Relaxed structures: BaMg2AgZn

In BaMg2AgZn, every Mg atom was replaced by Li, Sc, Cd or In. Each began in the structure of BaMg2AgZn, and the atoms and the lattice relaxed within its symmetry.

BaMg2AgZn (I4mm), relaxed in AM05 (VASP):
{"group": "I4mm", "cell": {"a": 4.569, "c": 12.272}, "sites": [["Ag", "2a", 0, 0, 0.6131], ["Ba", "2a", 0, 0, 0.0002], ["Mg", "4b", 0, 0.5, 0.2528], ["Zn", "2a", 0, 0, 0.3913]]}

BaMg2AgZn (I4mm), relaxed in optPBE-vdW (VASP):
{"group": "I4mm", "cell": {"a": 4.613, "c": 12.58}, "sites": [["Ag", "2a", 0, 0, 0.6167], ["Ba", "2a", 0, 0, 0.0002], ["Mg", "4b", 0, 0.5, 0.2529], ["Zn", "2a", 0, 0, 0.3874]]}

BaMg2AgZn (I4mm), relaxed in r2SCAN+D3(BJ)+SOC (our DFT code):
{"group": "I4mm", "cell": {"a": 4.553, "c": 12.355}, "sites": [["Ag", "2a", 0, 0, 0.614], ["Ba", "2a", 0, 0, 0.0006], ["Mg", "4b", 0, 0.5, 0.2534], ["Zn", "2a", 0, 0, 0.3887]]}

BaMg2AgZn (I4mm), relaxed in LDA (SIESTA):
{"group": "I4mm", "cell": {"a": 4.509, "c": 11.942}, "sites": [["Ag", "2a", 0, 0, 0.6137], ["Ba", "2a", 0, 0, 0.9999], ["Mg", "4b", 0, 0.5, 0.2525], ["Zn", "2a", 0, 0, 0.3915]]}

BaLi2AgZn (I4mm), relaxed in PBEsol (our DFT code):
{"group": "I4mm", "cell": {"a": 4.384, "c": 12.455}, "sites": [["Ag", "2a", 0, 0, 0.6113], ["Ba", "2a", 0, 0, 0.0035], ["Li", "4b", 0, 0.5, 0.2521], ["Zn", "2a", 0, 0, 0.3911]]}

BaLi2AgZn (I4mm), relaxed in AM05 (VASP):
{"group": "I4mm", "cell": {"a": 4.414, "c": 12.519}, "sites": [["Ag", "2a", 0, 0, 0.611], ["Ba", "2a", 0, 0, 0.0032], ["Li", "4b", 0, 0.5, 0.2522], ["Zn", "2a", 0, 0, 0.3916]]}

BaLi2AgZn (I4mm), relaxed in r2SCAN+D3(BJ)+SOC (our DFT code):
{"group": "I4mm", "cell": {"a": 4.428, "c": 12.395}, "sites": [["Ag", "2a", 0, 0, 0.6123], ["Ba", "2a", 0, 0, 0.0029], ["Li", "4b", 0, 0.5, 0.253], ["Zn", "2a", 0, 0, 0.389]]}

BaLi2AgZn (I4mm), relaxed in HSE06 (our DFT code):
{"group": "I4mm", "cell": {"a": 4.531, "c": 12.695}, "sites": [["Ag", "2a", 0, 0, 0.613], ["Ba", "2a", 0, 0, 0.0019], ["Li", "4b", 0, 0.5, 0.2523], ["Zn", "2a", 0, 0, 0.3906]]}

BaLi2AgZn (I4mm), relaxed in LDA (SIESTA):
{"group": "I4mm", "cell": {"a": 4.323, "c": 12.009}, "sites": [["Ag", "2a", 0, 0, 0.6143], ["Ba", "2a", 0, 0, 0.0022], ["Li", "4b", 0, 0.5, 0.2524], ["Zn", "2a", 0, 0, 0.3888]]}

BaSc2AgZn (I4mm), relaxed in PBEsol (our DFT code):
{"group": "I4mm", "cell": {"a": 4.756, "c": 11.364}, "sites": [["Ag", "2a", 0, 0, 0.6161], ["Ba", "2a", 0, 0, 0.9992], ["Sc", "4b", 0, 0.5, 0.2545], ["Zn", "2a", 0, 0, 0.386]]}

BaSc2AgZn (I4mm), relaxed in AM05 (VASP):
{"group": "I4mm", "cell": {"a": 4.767, "c": 11.434}, "sites": [["Ag", "2a", 0, 0, 0.6157], ["Ba", "2a", 0, 0, 0.9989], ["Sc", "4b", 0, 0.5, 0.2546], ["Zn", "2a", 0, 0, 0.3864]]}

BaSc2AgZn (I4mm), relaxed in r2SCAN+D3(BJ)+SOC (our DFT code):
{"group": "I4mm", "cell": {"a": 4.779, "c": 11.516}, "sites": [["Ag", "2a", 0, 0, 0.6147], ["Ba", "2a", 0, 0, 0.9991], ["Sc", "4b", 0, 0.5, 0.2557], ["Zn", "2a", 0, 0, 0.3851]]}

BaSc2AgZn (I4mm), relaxed in HSE06 (our DFT code):
{"group": "I4mm", "cell": {"a": 4.823, "c": 11.95}, "sites": [["Ag", "2a", 0, 0, 0.6148], ["Ba", "2a", 0, 0, 0.9973], ["Sc", "4b", 0, 0.5, 0.2567], ["Zn", "2a", 0, 0, 0.3847]]}

BaSc2AgZn (I4mm), relaxed in LDA (SIESTA):
{"group": "I4mm", "cell": {"a": 4.703, "c": 11.091}, "sites": [["Ag", "2a", 0, 0, 0.6167], ["Ba", "2a", 0, 0, 0.9996], ["Sc", "4b", 0, 0.5, 0.254], ["Zn", "2a", 0, 0, 0.3858]]}

BaCd2AgZn (I4mm), relaxed in PBEsol (our DFT code):
{"group": "I4mm", "cell": {"a": 4.533, "c": 11.934}, "sites": [["Ag", "2a", 0, 0, 0.61], ["Ba", "2a", 0, 0, 0.0015], ["Cd", "4b", 0, 0.5, 0.255], ["Zn", "2a", 0, 0, 0.3886]]}

BaCd2AgZn (I4mm), relaxed in AM05 (VASP):
{"group": "I4mm", "cell": {"a": 4.55, "c": 11.992}, "sites": [["Ag", "2a", 0, 0, 0.6098], ["Ba", "2a", 0, 0, 0.0015], ["Cd", "4b", 0, 0.5, 0.255], ["Zn", "2a", 0, 0, 0.3889]]}

BaCd2AgZn (I4mm), relaxed in r2SCAN+D3(BJ)+SOC (our DFT code):
{"group": "I4mm", "cell": {"a": 4.558, "c": 11.988}, "sites": [["Ag", "2a", 0, 0, 0.6102], ["Ba", "2a", 0, 0, 0.0017], ["Cd", "4b", 0, 0.5, 0.2555], ["Zn", "2a", 0, 0, 0.3874]]}

BaCd2AgZn (I4mm), relaxed in HSE06 (our DFT code):
{"group": "I4mm", "cell": {"a": 4.618, "c": 12.404}, "sites": [["Ag", "2a", 0, 0, 0.6095], ["Ba", "2a", 0, 0, 0.0015], ["Cd", "4b", 0, 0.5, 0.2546], ["Zn", "2a", 0, 0, 0.39]]}

BaCd2AgZn (I4mm), relaxed in LDA (SIESTA):
{"group": "I4mm", "cell": {"a": 4.478, "c": 11.659}, "sites": [["Ag", "2a", 0, 0, 0.6097], ["Ba", "2a", 0, 0, 0.0014], ["Cd", "4b", 0, 0.5, 0.256], ["Zn", "2a", 0, 0, 0.3872]]}

BaIn2AgZn (I4mm), relaxed in PBEsol (our DFT code):
{"group": "I4mm", "cell": {"a": 4.585, "c": 11.94}, "sites": [["Ag", "2a", 0, 0, 0.6115], ["Ba", "2a", 0, 0, 0.0001], ["In", "4b", 0, 0.5, 0.2535], ["Zn", "2a", 0, 0, 0.3916]]}

BaIn2AgZn (I4mm), relaxed in AM05 (VASP):
{"group": "I4mm", "cell": {"a": 4.59, "c": 11.989}, "sites": [["Ag", "2a", 0, 0, 0.6115], ["Ba", "2a", 0, 0, 0.0001], ["In", "4b", 0, 0.5, 0.2535], ["Zn", "2a", 0, 0, 0.3916]]}

BaIn2AgZn (I4mm), relaxed in optPBE-vdW (VASP):
{"group": "I4mm", "cell": {"a": 4.713, "c": 12.236}, "sites": [["Ag", "2a", 0, 0, 0.6106], ["Ba", "2a", 0, 0, 0.0007], ["In", "4b", 0, 0.5, 0.2534], ["Zn", "2a", 0, 0, 0.3921]]}

BaIn2AgZn (I4mm), relaxed in r2SCAN+D3(BJ)+SOC (our DFT code):
{"group": "I4mm", "cell": {"a": 4.602, "c": 12.004}, "sites": [["Ag", "2a", 0, 0, 0.6112], ["Ba", "2a", 0, 0, 0.0007], ["In", "4b", 0, 0.5, 0.254], ["Zn", "2a", 0, 0, 0.3902]]}

BaIn2AgZn (I4mm), relaxed in HSE06 (our DFT code):
{"group": "I4mm", "cell": {"a": 4.651, "c": 12.261}, "sites": [["Ag", "2a", 0, 0, 0.6112], ["Ba", "2a", 0, 0, 0.001], ["In", "4b", 0, 0.5, 0.2533], ["Zn", "2a", 0, 0, 0.3915]]}

BaIn2AgZn (I4mm), relaxed in optB88-vdW (CP2K):
{"group": "I4mm", "cell": {"a": 4.713, "c": 12.237}, "sites": [["Ag", "2a", 0, 0, 0.6106], ["Ba", "2a", 0, 0, 0.0009], ["In", "4b", 0, 0.5, 0.2533], ["Zn", "2a", 0, 0, 0.3922]]}

BaIn2AgZn (I4mm), relaxed in LDA (SIESTA):
{"group": "I4mm", "cell": {"a": 4.517, "c": 11.888}, "sites": [["Ag", "2a", 0, 0, 0.6091], ["Ba", "2a", 0, 0, 0.0006], ["In", "4b", 0, 0.5, 0.2541], ["Zn", "2a", 0, 0, 0.3924]]}

BaIn2AgZn (I4mm), held on the lattice of BaMg2AgZn, relaxed in r2SCAN (our DFT code):
{"group": "I4mm", "cell": {"a": 4.596, "c": 12.448}, "sites": [["Ag", "2a", 0, 0, 0.6102], ["Ba", "2a", 0, 0, 0.0008], ["In", "4b", 0, 0.5, 0.2541], ["Zn", "2a", 0, 0, 0.3909]]}

BaIn2AgZn (I4mm), held on the lattice of BaMg2AgZn, relaxed in PBEsol (our DFT code):
{"group": "I4mm", "cell": {"a": 4.556, "c": 12.213}, "sites": [["Ag", "2a", 0, 0, 0.6103], ["Ba", "2a", 0, 0, 0.0002], ["In", "4b", 0, 0.5, 0.2536], ["Zn", "2a", 0, 0, 0.3925]]}

BaIn2AgZn (I4mm), held on the lattice of BaMg2AgZn, relaxed in AM05 (VASP):
{"group": "I4mm", "cell": {"a": 4.569, "c": 12.272}, "sites": [["Ag", "2a", 0, 0, 0.6105], ["Ba", "2a", 0, 0, 0.0001], ["In", "4b", 0, 0.5, 0.2536], ["Zn", "2a", 0, 0, 0.3924]]}

BaIn2AgZn (I4mm), held on the lattice of BaMg2AgZn, relaxed in r2SCAN+D3(BJ)+SOC (our DFT code):
{"group": "I4mm", "cell": {"a": 4.553, "c": 12.356}, "sites": [["Ag", "2a", 0, 0, 0.6096], ["Ba", "2a", 0, 0, 0.0008], ["In", "4b", 0, 0.5, 0.2543], ["Zn", "2a", 0, 0, 0.3912]]}

BaIn2AgZn (I4mm), held on the lattice of BaMg2AgZn, relaxed in HSE06 (our DFT code):
{"group": "I4mm", "cell": {"a": 4.633, "c": 12.597}, "sites": [["Ag", "2a", 0, 0, 0.6101], ["Ba", "2a", 0, 0, 0.001], ["In", "4b", 0, 0.5, 0.2533], ["Zn", "2a", 0, 0, 0.3925]]}

BaIn2AgZn (I4mm), held on the lattice of BaMg2AgZn, relaxed in LDA (SIESTA):
{"group": "I4mm", "cell": {"a": 4.51, "c": 11.941}, "sites": [["Ag", "2a", 0, 0, 0.6088], ["Ba", "2a", 0, 0, 0.0006], ["In", "4b", 0, 0.5, 0.2541], ["Zn", "2a", 0, 0, 0.3926]]}
